Computed properties of SrSc2HfO6 (P-3m1)

The starting structure is that of YScO3 (P6_3/mmc), with Y replaced by equal parts of Sr and Hf in one ordered arrangement.

Structure relaxed by PBEsol in our DFT code. Also run on that structure: the hybrid HSE06 (our DFT code).

Computing times, on virtual CPUs of a shared AMD EPYC server
Method | k-points | One run
PBEsol (our DFT code) | 9×9×2 | 17 s on 1 CPU
r2SCAN (our DFT code) | 9×9×2 | 26 s on 1 CPU
TASK (GPAW) | 9×9×2 | not given
HSE06 (our DFT code) | 5×5×1 | 26 s on 1 CPU
DD-r2SCANH (VASP) | 5×5×1 | not given
HSE06+BSE (VASP) | 8×8×2 | not given
One run is the wall time to compute the 10-atom cell from scratch, at fixed geometry with those k-points, plus any analysis of its bands, orbitals and charges, which differs between methods. One run of DD-r2SCANH (VASP) leaves out the run for its permittivity. The time of a method with +BSE in its name includes its semilocal bands and screening, but not the run whose gap it borrows.

For the thermal conductivity, force constants were fitted to randomly displaced supercells, with k-meshes of their own, for the phonons' Boltzmann equation with three-phonon, four-phonon and isotope scattering. The crystal is perfect, ordered and at its 0 K volume, and conduction and scattering by electrons are left out. With PBEsol, half of about 90 measured crystals came within a fifth and nine in ten within a factor of 1.7, not counting the softest and most anharmonic, for which no value is given. Heat that tunnels between modes is added, by Wigner's formula. Where vibrations are sensitive to thermal motion, as here, PBEsol has typically come out a sixth too low. A learned potential lacks long-range dipole forces, and is typically 10 to 25% from DFT.

{"space_group": "P-3m1 (No. 164)", "abc_angstrom": [3.581, 3.581, 12.035], "angles": [90, 90, 120], "sites": [["O", "2d", 0.3333, 0.6667, 0.4443], ["O", "2d", 0.3333, 0.6667, 0.1114], ["O", "2c", 0, 0, 0.3052], ["Sc", "2d", 0.3333, 0.6667, 0.2678], ["Sr", "1a", 0, 0, 0], ["Hf", "1b", 0, 0, 0.5]]}

Property | PBEsol | HSE06
Band gap (eV) | 3.27 | 4.84
Formation energy (eV/atom) | −3.327 | n/a
Volume per atom (Å³) | 13.37 | n/a
Mean lattice thermal conductivity at 300 K (W/(m K)) | 4.05 | n/a

In PBEsol the valence edge is mainly O p; the conduction edge is mainly Sc d. In VASP, PBEsol gives a mean lattice thermal conductivity at 300 K of 4.59 W/(m K). Excitons were added by the Bethe-Salpeter equation (HSE06+BSE, in VASP), on r2SCAN bands moved rigidly to the gap of HSE06. In tests, such excitons' binding energies lay 10 to 90% above those of published calculations. The ions are held still. In a polar crystal their screening weakens the real binding, at times severalfold if it is well under 1 eV. The equation's k-mesh and limited bands can put its refractive index 5% off, or 10% near the absorption edge. HSE06's gap is often 1 to 3 eV too narrow in a wide-gap crystal, and about 1 eV in a thin film, which puts the excitons too low by as much, and an index up to 15% too high. In HSE06+BSE, the lowest direct exciton's binding energy is 0.74 eV, the lowest bright exciton's energy is 4.14 eV and the mean refractive index at 589 nm is 2.03. The binding energy counts from the smallest direct gap, and that exciton is bright.

At 0 K, PBEsol finds no imaginary vibration at the zone centre.